Relaxed structures: LiVF4

In LiVF4, the spins of the V atoms were started parallel, alternating in sign from one plane of V to the next, or absent. The atoms, the lattice and the sizes of the moments relaxed in each state.

LiVF4 (I41/a), spins ferromagnetic, relaxed in PBEsol (Quantum ESPRESSO):
{"group": "I4_1/a", "origin": 2, "cell": {"a": 4.849, "c": 9.723}, "sites": [["F", "16f", 0.2139, 0.4778, 0.2767], ["Li", "4b", 0, 0.25, 0.625], ["V", "4a", 0, 0.25, 0.125]]}

LiVF4 (I41/a), spins alternating (001) planes, relaxed in PBEsol (Quantum ESPRESSO):
{"group": "I4_1/a", "origin": 2, "cell": {"a": 4.851, "c": 9.711}, "sites": [["F", "16f", 0.2129, 0.4778, 0.7757], ["Li", "4a", 0, 0.25, 0.125], ["V", "4b", 0, 0.25, 0.625]]}

LiVF4 (I41/a), no spin, relaxed in PBEsol (Quantum ESPRESSO):
{"group": "I4_1/a", "origin": 2, "cell": {"a": 4.824, "c": 9.813}, "sites": [["F", "16f", 0.199, 0.4655, 0.2862], ["Li", "4b", 0, 0.25, 0.625], ["V", "4a", 0, 0.25, 0.125]]}
